Computed properties of MgLaZn2Ga (I-4m2)

MgLaZn2Ga was built from MgLaZn2In (I-4m2) by replacing In by Ga.

Method
We optimised the atoms and lattice with plane-wave r2SCAN in our DFT code, keeping the symmetry. For comparison we relaxed it with PBEsol (our DFT code).

Computing times, on virtual CPUs of a shared AMD EPYC server
Method | k-points | One run
r2SCAN (our DFT code) | 8×8×8 | 42 s on 1 CPU
PBEsol (our DFT code) | 8×8×8 | 20 s on 1 CPU
rSCAN (GPAW) | 8×8×8 | not given
TM (VASP) | 8×8×8 | not given
HSE06 (our DFT code) | 7×7×7 | 56 s on 4 CPUs
HISS (our DFT code) | 7×7×7 | 49 s on 4 CPUs
One run is the wall time to compute the 5-atom cell from scratch, at fixed geometry with those k-points, plus any analysis of its bands, orbitals and charges, which differs between methods.

The plasma energy is the unscreened one, from the bands' slopes on the Fermi surface, which was sampled on a fine grid of its own, and not on the k-mesh. It is not the plasmon's energy, which is shifted by transitions between bands. Among metals that have been measured, Drude fits to optical data mostly come within 10% of such values for simple and noble metals. They are up to about 40% lower for transition metals and their compounds, and lower still for strongly correlated ones. The mean over directions is a root mean square. The resistivity is only the part that phonons cause in a perfect, ordered crystal, by the Boltzmann equation with harmonic phonons and no thermal expansion. In tests, half of 74 compounds measured 1.1 to 2 times r2SCAN's value, or 1.2 to 2.1 times PBEsol's, in part from their defects. A quarter measured more, carbides often several times as much, and a few about a third less than was computed. The mean over directions is the inverse of the mean conductivity, and is near a polycrystal's value.

Structure
The crystal is tetragonal (I-4m2). Its primitive cell in extended XYZ format, in Å:
5
Lattice="0 -4.3317 0 -4.3317 0 0 2.1658 -2.1658 -5.5573" pbc="T T T"
Mg 0 -2.166 -2.779
Zn -2.166 -2.166 -1.237
Zn 0 -4.332 -4.32
Ga -2.166 -4.332 -2.779
La 0 0 0

Properties
Method | Formation energy (eV/atom) | Volume per atom (Å³) | Resistivity from phonons at 300 K (mean over directions), in μΩ cm | Drude plasma energy (mean over directions), in eV
r2SCAN | −0.423 | 20.85 | 26.3 | 4.58
PBEsol | −0.372 | 20.30 | 28.7 | 4.35

It has no band gap in r2SCAN. It has none in HSE06 or HISS either.

Stability
At 0 K, r2SCAN finds no imaginary vibration in a supercell of 135 atoms.